Relaxed structures: Ti3N2

Hydrostatic pressure was applied to Ti3N2. The atoms and the lattice relaxed at each pressure.

Ti3N2 (R-3m), relaxed in mBEEF (VASP):
{"group": "R-3m", "cell": {"a": 2.99, "c": 21.405}, "sites": [["N", "6c", 0, 0, 0.3909], ["Ti", "3a", 0, 0, 0], ["Ti", "6c", 0, 0, 0.2214]]}

Ti3N2 (R-3m), relaxed in HSE12 (our DFT code):
{"group": "R-3m", "cell": {"a": 2.969, "c": 21.374}, "sites": [["N", "6c", 0, 0, 0.3907], ["Ti", "3a", 0, 0, 0], ["Ti", "6c", 0, 0, 0.2214]]}

Ti3N2 (R-3m), at 5 GPa, relaxed in r2SCAN (our DFT code):
{"group": "R-3m", "cell": {"a": 2.975, "c": 21.354}, "sites": [["N", "6c", 0, 0, 0.391], ["Ti", "3a", 0, 0, 0], ["Ti", "6c", 0, 0, 0.2216]]}

Ti3N2 (R-3m), at 5 GPa, relaxed in PBEsol (our DFT code):
{"group": "R-3m", "cell": {"a": 2.958, "c": 21.166}, "sites": [["N", "6c", 0, 0, 0.3914], ["Ti", "3a", 0, 0, 0], ["Ti", "6c", 0, 0, 0.222]]}

Ti3N2 (R-3m), at 5 GPa, relaxed in LDA (VASP):
{"group": "R-3m", "cell": {"a": 2.939, "c": 21.021}, "sites": [["N", "6c", 0, 0, 0.3916], ["Ti", "3a", 0, 0, 0], ["Ti", "6c", 0, 0, 0.2217]]}

Ti3N2 (R-3m), at 5 GPa, relaxed in mBEEF (VASP):
{"group": "R-3m", "cell": {"a": 2.968, "c": 21.278}, "sites": [["N", "6c", 0, 0, 0.391], ["Ti", "3a", 0, 0, 0], ["Ti", "6c", 0, 0, 0.221]]}

Ti3N2 (R-3m), at 5 GPa, relaxed in HSE06 (our DFT code):
{"group": "R-3m", "cell": {"a": 2.957, "c": 21.261}, "sites": [["N", "6c", 0, 0, 0.3909], ["Ti", "3a", 0, 0, 0], ["Ti", "6c", 0, 0, 0.2213]]}

Ti3N2 (R-3m), at 5 GPa, relaxed in HSE12 (our DFT code):
{"group": "R-3m", "cell": {"a": 2.949, "c": 21.243}, "sites": [["N", "6c", 0, 0, 0.3907], ["Ti", "3a", 0, 0, 0], ["Ti", "6c", 0, 0, 0.221]]}

Ti3N2 (R-3m), at 10 GPa, relaxed in r2SCAN (our DFT code):
{"group": "R-3m", "cell": {"a": 2.954, "c": 21.224}, "sites": [["N", "6c", 0, 0, 0.391], ["Ti", "3a", 0, 0, 0], ["Ti", "6c", 0, 0, 0.2211]]}

Ti3N2 (R-3m), at 10 GPa, relaxed in PBEsol (our DFT code):
{"group": "R-3m", "cell": {"a": 2.937, "c": 21.04}, "sites": [["N", "6c", 0, 0, 0.3915], ["Ti", "3a", 0, 0, 0], ["Ti", "6c", 0, 0, 0.2215]]}

Ti3N2 (R-3m), at 10 GPa, relaxed in LDA (VASP):
{"group": "R-3m", "cell": {"a": 2.92, "c": 20.901}, "sites": [["N", "6c", 0, 0, 0.3916], ["Ti", "3a", 0, 0, 0], ["Ti", "6c", 0, 0, 0.2212]]}

Ti3N2 (R-3m), at 10 GPa, relaxed in mBEEF (VASP):
{"group": "R-3m", "cell": {"a": 2.95, "c": 21.165}, "sites": [["N", "6c", 0, 0, 0.3909], ["Ti", "3a", 0, 0, 0], ["Ti", "6c", 0, 0, 0.2207]]}

Ti3N2 (R-3m), at 10 GPa, relaxed in HSE06 (our DFT code):
{"group": "R-3m", "cell": {"a": 2.938, "c": 21.138}, "sites": [["N", "6c", 0, 0, 0.3909], ["Ti", "3a", 0, 0, 0], ["Ti", "6c", 0, 0, 0.2209]]}

Ti3N2 (R-3m), at 10 GPa, relaxed in HSE12 (our DFT code):
{"group": "R-3m", "cell": {"a": 2.931, "c": 21.123}, "sites": [["N", "6c", 0, 0, 0.3907], ["Ti", "3a", 0, 0, 0], ["Ti", "6c", 0, 0, 0.2207]]}

Ti3N2 (R-3m), at 15 GPa, relaxed in r2SCAN (our DFT code):
{"group": "R-3m", "cell": {"a": 2.935, "c": 21.105}, "sites": [["N", "6c", 0, 0, 0.391], ["Ti", "3a", 0, 0, 0], ["Ti", "6c", 0, 0, 0.2207]]}

Ti3N2 (R-3m), at 15 GPa, relaxed in PBEsol (our DFT code):
{"group": "R-3m", "cell": {"a": 2.918, "c": 20.926}, "sites": [["N", "6c", 0, 0, 0.3915], ["Ti", "3a", 0, 0, 0], ["Ti", "6c", 0, 0, 0.221]]}

Ti3N2 (R-3m), at 15 GPa, relaxed in LDA (VASP):
{"group": "R-3m", "cell": {"a": 2.902, "c": 20.791}, "sites": [["N", "6c", 0, 0, 0.3916], ["Ti", "3a", 0, 0, 0], ["Ti", "6c", 0, 0, 0.2207]]}

Ti3N2 (R-3m), at 15 GPa, relaxed in mBEEF (VASP):
{"group": "R-3m", "cell": {"a": 2.931, "c": 21.047}, "sites": [["N", "6c", 0, 0, 0.391], ["Ti", "3a", 0, 0, 0], ["Ti", "6c", 0, 0, 0.2203]]}

Ti3N2 (R-3m), at 15 GPa, relaxed in HSE06 (our DFT code):
{"group": "R-3m", "cell": {"a": 2.921, "c": 21.022}, "sites": [["N", "6c", 0, 0, 0.3909], ["Ti", "3a", 0, 0, 0], ["Ti", "6c", 0, 0, 0.2206]]}

Ti3N2 (R-3m), at 15 GPa, relaxed in HSE12 (our DFT code):
{"group": "R-3m", "cell": {"a": 2.915, "c": 21.012}, "sites": [["N", "6c", 0, 0, 0.3907], ["Ti", "3a", 0, 0, 0], ["Ti", "6c", 0, 0, 0.2204]]}

Ti3N2 (R-3m), at 20 GPa, relaxed in r2SCAN (our DFT code):
{"group": "R-3m", "cell": {"a": 2.918, "c": 20.994}, "sites": [["N", "6c", 0, 0, 0.3911], ["Ti", "3a", 0, 0, 0], ["Ti", "6c", 0, 0, 0.2204]]}

Ti3N2 (R-3m), at 20 GPa, relaxed in PBEsol (our DFT code):
{"group": "R-3m", "cell": {"a": 2.9, "c": 20.815}, "sites": [["N", "6c", 0, 0, 0.3915], ["Ti", "3a", 0, 0, 0], ["Ti", "6c", 0, 0, 0.2206]]}

Ti3N2 (R-3m), at 20 GPa, relaxed in LDA (VASP):
{"group": "R-3m", "cell": {"a": 2.885, "c": 20.687}, "sites": [["N", "6c", 0, 0, 0.3917], ["Ti", "3a", 0, 0, 0], ["Ti", "6c", 0, 0, 0.2203]]}

Ti3N2 (R-3m), at 20 GPa, relaxed in mBEEF (VASP):
{"group": "R-3m", "cell": {"a": 2.913, "c": 20.936}, "sites": [["N", "6c", 0, 0, 0.3911], ["Ti", "3a", 0, 0, 0], ["Ti", "6c", 0, 0, 0.22]]}

Ti3N2 (R-3m), at 20 GPa, relaxed in HSE06 (our DFT code):
{"group": "R-3m", "cell": {"a": 2.904, "c": 20.916}, "sites": [["N", "6c", 0, 0, 0.391], ["Ti", "3a", 0, 0, 0], ["Ti", "6c", 0, 0, 0.2203]]}

Ti3N2 (R-3m), at 20 GPa, relaxed in HSE12 (our DFT code):
{"group": "R-3m", "cell": {"a": 2.899, "c": 20.908}, "sites": [["N", "6c", 0, 0, 0.3908], ["Ti", "3a", 0, 0, 0], ["Ti", "6c", 0, 0, 0.2201]]}
